Relaxed structures: Si11GeN16

A uniaxial stress strained Si11GeN16 along [001]. Positive strain is tensile. Indices refer to the conventional cell of the ordered crystal (P1). On the hexagonal axes of the simpler crystal in which Ge and Si aren't told apart, [001] is of the type <11-20>. The atoms and the rest of the lattice relaxed, so that the only stress is the imposed one.

Si11GeN16 (P1), relaxed in PBEsol (VASP):
28
Lattice="3.8864 0.0101 6.7625 3.9182 -0.0099 -6.7621 0.0326 5.6619 0.0083" pbc="T T T"
Si 4.255 2.781 -5.051
N 5.112 1.324 -4.592
N 2.774 2.709 -4.154
Ge 2.568 1.09 -3.313
Si 5.517 1.11 -2.897
N 6.139 2.65 -2.327
N 3.972 0.763 -2.198
N 1.23 1.334 -2.073
Si 1.338 2.774 -1.117
Si 6.18 2.764 -0.58
Si 3.691 1.12 -0.528
N 2.879 2.662 -0.298
N 5.349 1.339 -0.011
N 7.819 2.784 0.006
N 5.339 4.159 0.004
N 7.835 5.593 0.011
N 2.896 5.501 0.332
Si 3.692 3.948 0.56
Si 6.188 5.579 0.559
Si 1.351 5.608 1.145
N 1.29 4.17 2.13
N 3.91 3.61 2.253
N 6.102 5.435 2.28
Si 5.48 3.941 2.903
Si 2.568 3.944 3.304
N 2.77 5.486 4.125
N 5.131 4.17 4.606
Si 4.235 5.598 5.066

Si11GeN16 (P1), -2% uniaxial strain along [001], relaxed in r2SCAN (VASP):
28
Lattice="3.7976 0.0053 6.783 3.8295 -0.0168 -6.7831 0.0232 5.6697 0.0092" pbc="T T T"
Si 4.163 2.772 -5.08
N 5.013 1.319 -4.61
N 2.705 2.71 -4.17
Ge 2.488 1.098 -3.336
Si 5.398 1.11 -2.917
N 5.983 2.654 -2.332
N 3.872 0.759 -2.208
Si 1.309 2.777 -1.13
Si 6.03 2.757 -0.588
Si 3.602 1.103 -0.539
N 2.818 2.649 -0.294
N 5.234 1.328 -0.011
N 0.021 2.786 0.006
N 5.22 4.153 0.003
N 0.032 5.597 0.01
N 2.831 5.491 0.334
Si 3.601 3.936 0.573
Si 6.034 5.576 0.566
Si 1.316 5.615 1.161
N 1.232 4.185 2.142
N 3.806 3.609 2.266
N 5.943 5.441 2.282
Si 5.358 3.948 2.924
Si 2.484 3.955 3.323
N 2.699 5.488 4.138
N 5.03 4.171 4.625
N 4.975 1.349 4.704
Si 4.139 5.594 5.095

Si11GeN16 (P1), -2% uniaxial strain along [001], relaxed in PBEsol (VASP):
28
Lattice="3.8072 0.0044 6.8028 3.8412 -0.0165 -6.804 0.0229 5.6865 0.0087" pbc="T T T"
Si 4.179 2.782 -5.096
N 5.028 1.325 -4.62
N 2.714 2.714 -4.187
Ge 2.5 1.101 -3.35
Si 5.415 1.114 -2.92
N 6.004 2.662 -2.337
N 3.881 0.756 -2.219
N 1.19 1.347 -2.087
Si 1.311 2.786 -1.136
Si 6.044 2.766 -0.589
Si 3.603 1.105 -0.547
N 2.822 2.656 -0.293
N 5.244 1.331 -0.019
N 0.02 2.797 0.006
N 5.229 4.165 0.006
N 0.032 5.616 0.01
N 2.835 5.507 0.331
Si 3.602 3.947 0.578
Si 6.048 5.593 0.564
Si 1.318 5.633 1.166
N 1.24 4.199 2.15
N 3.816 3.615 2.273
N 5.963 5.458 2.287
Si 5.373 3.959 2.925
Si 2.497 3.966 3.338
N 2.706 5.504 4.154
N 5.041 4.182 4.633
Si 4.152 5.61 5.11

Si11GeN16 (P1), -1% uniaxial strain along [001], relaxed in r2SCAN (VASP):
28
Lattice="3.8374 0.0073 6.7644 3.8675 -0.0135 -6.7632 0.0275 5.6577 0.0087" pbc="T T T"
Si 4.201 2.772 -5.058
N 5.055 1.319 -4.597
N 2.735 2.707 -4.155
Ge 2.522 1.093 -3.317
Si 5.45 1.108 -2.907
N 6.05 2.648 -2.327
N 3.918 0.762 -2.198
N 1.198 1.337 -2.071
Si 1.322 2.771 -1.121
Si 6.097 2.756 -0.584
Si 3.645 1.11 -0.53
N 2.846 2.652 -0.297
N 5.286 1.331 -0.008
N 0.017 2.78 0.006
N 5.274 4.149 0.002
N 0.03 5.585 0.01
N 2.861 5.488 0.333
Si 3.644 3.936 0.564
Si 6.103 5.568 0.563
Si 1.331 5.602 1.15
N 1.257 4.171 2.133
N 3.853 3.607 2.257
N 6.011 5.429 2.279
Si 5.41 3.939 2.913
Si 2.519 3.944 3.307
N 2.731 5.479 4.124
N 5.074 4.164 4.613
Si 4.18 5.587 5.074

Si11GeN16 (P1), -1% uniaxial strain along [001], relaxed in PBEsol (VASP):
28
Lattice="3.8476 0.0064 6.7833 3.8788 -0.0124 -6.7827 0.0278 5.6739 0.0078" pbc="T T T"
Si 4.216 2.782 -5.073
N 5.07 1.326 -4.606
N 2.743 2.711 -4.17
Ge 2.534 1.095 -3.331
Si 5.466 1.112 -2.908
N 6.072 2.656 -2.332
N 3.927 0.759 -2.208
N 1.212 1.338 -2.078
Si 1.324 2.78 -1.126
Si 6.112 2.765 -0.584
Si 3.647 1.113 -0.538
N 2.85 2.659 -0.296
N 5.296 1.336 -0.013
N 0.017 2.79 0.006
N 5.284 4.162 0.004
N 0.03 5.604 0.01
N 2.865 5.504 0.33
Si 3.647 3.948 0.568
Si 6.118 5.586 0.562
Si 1.334 5.621 1.155
N 1.265 4.184 2.14
N 3.863 3.613 2.261
N 6.032 5.446 2.283
Si 5.426 3.949 2.914
Si 2.533 3.954 3.321
N 2.739 5.494 4.139
N 5.086 4.174 4.619
Si 4.194 5.602 5.089

Si11GeN16 (P1), +1% uniaxial strain along [001], relaxed in r2SCAN (VASP):
28
Lattice="3.9164 0.0119 6.7259 3.9441 -0.0075 -6.723 0.0359 5.6352 0.0081" pbc="T T T"
Si 4.277 2.771 -5.015
N 5.141 1.319 -4.571
N 2.794 2.702 -4.123
Ge 2.588 1.082 -3.28
Si 5.553 1.105 -2.885
N 6.184 2.638 -2.317
N 4.009 0.768 -2.18
N 1.238 1.323 -2.055
Si 1.348 2.759 -1.102
Si 6.231 2.753 -0.575
Si 3.731 1.123 -0.514
N 2.904 2.658 -0.302
N 5.391 1.337 -0.003
N 7.872 2.774 0.009
N 5.383 4.143 0
N 7.888 5.569 0.014
N 2.922 5.483 0.333
Si 3.732 3.938 0.547
Si 6.239 5.555 0.558
Si 1.363 5.58 1.131
N 1.304 4.145 2.115
N 3.944 3.603 2.239
N 6.146 5.408 2.272
Si 5.516 3.922 2.892
Si 2.588 3.923 3.275
N 2.795 5.463 4.096
N 5.162 4.15 4.587
Si 4.261 5.574 5.034

Si11GeN16 (P1), +1% uniaxial strain along [001], relaxed in PBEsol (VASP):
28
Lattice="3.9268 0.0116 6.7427 3.9558 -0.0062 -6.7405 0.0368 5.6507 0.0074" pbc="T T T"
Si 4.292 2.781 -5.028
N 5.155 1.325 -4.578
N 2.802 2.706 -4.138
Ge 2.601 1.085 -3.293
Si 5.569 1.109 -2.885
N 6.207 2.645 -2.322
N 4.018 0.767 -2.188
N 1.252 1.324 -2.06
Si 1.351 2.767 -1.107
Si 6.247 2.763 -0.575
Si 3.733 1.127 -0.519
N 2.908 2.666 -0.301
N 5.402 1.342 -0.009
N 7.894 2.784 0.008
N 5.394 4.156 0.003
N 7.911 5.588 0.012
N 2.926 5.499 0.331
Si 3.736 3.95 0.55
Si 6.256 5.572 0.556
Si 1.367 5.597 1.134
N 1.314 4.157 2.12
N 3.956 3.61 2.242
N 6.169 5.424 2.277
Si 5.533 3.932 2.891
Si 2.602 3.934 3.287
N 2.803 5.477 4.11
N 5.174 4.161 4.593
Si 4.276 5.59 5.045

Si11GeN16 (P1), +2% uniaxial strain along [001], relaxed in r2SCAN (VASP):
28
Lattice="3.9556 0.0143 6.7062 3.9828 -0.005 -6.7028 0.0397 5.6249 0.0081" pbc="T T T"
Si 4.315 2.77 -4.994
N 5.183 1.318 -4.557
N 2.824 2.699 -4.107
Ge 2.62 1.077 -3.262
Si 5.605 1.102 -2.874
N 6.25 2.632 -2.313
N 4.055 0.771 -2.171
N 1.257 1.317 -2.047
Si 1.36 2.754 -1.093
Si 6.297 2.752 -0.571
Si 3.773 1.13 -0.505
N 2.932 2.661 -0.304
N 5.444 1.339 -0.002
N 7.946 2.773 0.009
N 5.438 4.14 0
N 7.964 5.565 0.014
N 2.952 5.481 0.334
Si 3.775 3.939 0.539
Si 6.307 5.549 0.556
Si 1.379 5.569 1.121
N 1.328 4.132 2.104
N 3.99 3.601 2.23
N 6.213 5.398 2.269
Si 5.569 3.914 2.881
Si 2.622 3.914 3.259
N 2.826 5.455 4.081
N 5.207 4.145 4.575
Si 4.302 5.569 5.013

Si11GeN16 (P1), +2% uniaxial strain along [001], relaxed in PBEsol (VASP):
28
Lattice="3.966 0.0142 6.7217 3.9946 -0.0035 -6.7191 0.0408 5.6395 0.0074" pbc="T T T"
Si 4.33 2.781 -5.005
N 5.198 1.325 -4.564
N 2.832 2.703 -4.121
Ge 2.633 1.08 -3.274
Si 5.621 1.106 -2.873
N 6.273 2.64 -2.316
N 4.063 0.77 -2.178
N 1.27 1.319 -2.053
Si 1.364 2.763 -1.097
Si 6.314 2.762 -0.571
Si 3.777 1.133 -0.51
N 2.937 2.669 -0.304
N 5.455 1.344 -0.007
N 7.969 2.785 0.008
N 5.449 4.153 0.003
N 7.987 5.583 0.013
N 2.957 5.496 0.332
Si 3.78 3.95 0.541
Si 6.325 5.565 0.553
Si 1.383 5.586 1.124
N 1.337 4.144 2.11
N 4.002 3.607 2.234
N 6.237 5.414 2.273
Si 5.586 3.924 2.88
Si 2.636 3.923 3.27
N 2.834 5.469 4.095
N 5.219 4.156 4.579
Si 4.316 5.585 5.023

Si11GeN16 (P1), +2% uniaxial strain along [001], other dimensions held, relaxed in r2SCAN (VASP):
28
Lattice="3.954 0.0103 6.745 3.9844 -0.011 -6.7434 0.0325 5.6462 0.0089" pbc="T T T"
Si 4.313 2.771 -5.028
N 5.18 1.312 -4.584
N 2.82 2.709 -4.134
Ge 2.616 1.083 -3.284
Si 5.604 1.102 -2.893
N 6.246 2.639 -2.327
N 4.05 0.779 -2.186
N 1.257 1.318 -2.055
Si 1.358 2.76 -1.1
Si 6.293 2.753 -0.578
Si 3.771 1.128 -0.514
N 2.931 2.665 -0.304
N 5.446 1.331 -0.01
N 7.945 2.77 0.008
N 5.436 4.143 0.007
N 7.959 5.572 0.013
N 2.948 5.496 0.335
Si 3.77 3.948 0.547
Si 6.301 5.56 0.561
Si 1.373 5.587 1.129
N 1.323 4.144 2.113
N 3.983 3.62 2.245
N 6.205 5.416 2.281
Si 5.565 3.927 2.899
Si 2.614 3.93 3.279
N 2.816 5.475 4.106
N 5.198 4.151 4.6
Si 4.294 5.581 5.046

Si11GeN16 (P1), +2% uniaxial strain along [001], other dimensions held, relaxed in PBEsol (VASP):
28
Lattice="3.9643 0.0099 6.7625 3.9962 -0.0096 -6.7618 0.0333 5.6618 0.0082" pbc="T T T"
Si 4.328 2.781 -5.041
N 5.194 1.318 -4.592
N 2.828 2.713 -4.148
Ge 2.629 1.087 -3.297
Si 5.62 1.106 -2.894
N 6.267 2.647 -2.332
N 4.059 0.779 -2.194
N 1.27 1.32 -2.062
Si 1.362 2.769 -1.105
Si 6.31 2.763 -0.578
Si 3.774 1.131 -0.52
N 2.936 2.673 -0.304
N 5.457 1.336 -0.017
N 7.968 2.781 0.006
N 5.448 4.155 0.011
N 7.983 5.591 0.011
N 2.953 5.512 0.333
Si 3.774 3.96 0.55
Si 6.318 5.578 0.559
Si 1.377 5.604 1.133
N 1.333 4.156 2.119
N 3.994 3.626 2.25
N 6.228 5.433 2.286
Si 5.582 3.937 2.899
Si 2.628 3.94 3.291
N 2.824 5.49 4.121
N 5.209 4.162 4.605
Si 4.308 5.597 5.058
